Computed properties of Cd3CSe (Pmmm)

This crystal was modelled from Cd3CTe (Cmme; itself made from Cd3As2 by substitution) by replacing Te by Se.

Structure relaxed by PBE in the program VASP. Relaxed separately: the machine-learned potential MACE-MPA-0.

Computing times, on virtual CPUs of a shared server
Method | k-points | One run
PBE (VASP) | 9×8×5 | not given
SCAN (GPAW) | 9×8×5 | 2.2 min on 6 CPUs
MACE-MPA-0 | n/a | under 1 s on 1 CPU
One run is the wall time to compute the 5-atom cell from scratch, at fixed geometry with those k-points, plus any analysis of its bands, orbitals and charges, which differs between methods.

A machine-learned potential finds that this structure, once disturbed, distorts and gains at least 79 meV per atom. The density of states is a broadened average over interpolated bands, and can be 20% or more from the value at the Fermi level itself. The formation energy's elemental references include diamond-cubic C.

data_Cd3CSe
_symmetry_space_group_name_H-M 'Pmmm'
_symmetry_Int_Tables_number 47
_cell_length_a 3.894
_cell_length_b 4.289
_cell_length_c 6.589
_cell_angle_alpha 90
_cell_angle_beta 90
_cell_angle_gamma 90
loop_
_atom_site_label
_atom_site_fract_x
_atom_site_fract_y
_atom_site_fract_z
C1 0 0 0
Cd1 0 0.5 0
Cd2 0.5 0 0.236
Se1 0.5 0.5 0.5

Formation energy (eV/atom): PBE gives 0.464, MACE-MPA-0 gives 0.506
Volume per atom (Å³): PBE gives 22.01, MACE-MPA-0 gives 21.51
Bulk modulus (GPa): MACE-MPA-0 gives 50
Density of states at E_F (states/eV per atom): PBE gives 0.11
Highest phonon at Γ (cm⁻¹): MACE-MPA-0 gives 494

It has no band gap in PBE. Local-orbital LDA in the program CP2K disagrees on the highest TO phonon at Γ, giving 727 cm⁻¹.

At 0 K, local-orbital LDA in the program CP2K finds it unstable, with imaginary vibration at the zone centre (down to 55i cm⁻¹). In PBE it is unstable against its elements.